Sb4Si3GeS4 (I-42m)

Sb4Si3GeS4 was modelled from NbSiSe (P4/nmm) by replacing 25% of the Si by Ge in an ordered pattern, then replacing Se by S, then replacing Nb by Sb.

How was it computed?
Structure relaxed by r2SCAN+rVV10 in our DFT code. Relaxed separately: rVV10 (our DFT code).

Computing times, on virtual CPUs of a shared AMD EPYC server
Method | k-points | One run
r2SCAN+rVV10 (our DFT code) | 6×6×6 | 1.8 min on 1 CPU
rVV10 (our DFT code) | 6×6×6 | 60 s on 1 CPU
TM (VASP) | 6×6×6 | not given
SCAN (VASP) | 6×6×6 | not given
HSE06 (VASP) | 4×4×4 | not given
One run is the wall time to compute the 12-atom cell from scratch, at fixed geometry with those k-points, plus any analysis of its bands, orbitals and charges, which differs between methods.

A machine-learned potential finds that this structure, once disturbed, distorts and gains at least 62 meV per atom. r2SCAN+rVV10: This metal's phonons change too much with the k-mesh or smearing to give. The formation energy's elemental references include the S8 molecule. The density of states is a broadened average over interpolated bands, and can be 20% or more from the value at the Fermi level itself.

What does the calculation predict?
Property | r2SCAN+rVV10 | rVV10
Formation energy (eV/atom) | 0.206 | 0.166
Volume per atom (Å³) | 20.82 | 22.22
Density of states within 0.4 eV of E_F (states/eV per atom) | 0.43 | 0.45

It has no band gap in r2SCAN+rVV10.

What is known of its stability?
At 0 K, r2SCAN+rVV10 finds it unstable, with imaginary vibration at the zone centre (down to 125i cm⁻¹). In r2SCAN+rVV10 it is unstable against its elements.

Where are the atoms?
data_Sb4Si3GeS4
_symmetry_space_group_name_H-M 'I-42m'
_symmetry_Int_Tables_number 121
_cell_length_a 5.164
_cell_length_b 5.164
_cell_length_c 18.733
_cell_angle_alpha 90
_cell_angle_beta 90
_cell_angle_gamma 90
loop_
_atom_site_label
_atom_site_fract_x
_atom_site_fract_y
_atom_site_fract_z
Ge1 0 0 0
Si1 0 0 0.5
Si2 0 0.5 0
S1 0.2513 0.2513 0.1857
Sb1 0.246 0.246 0.3621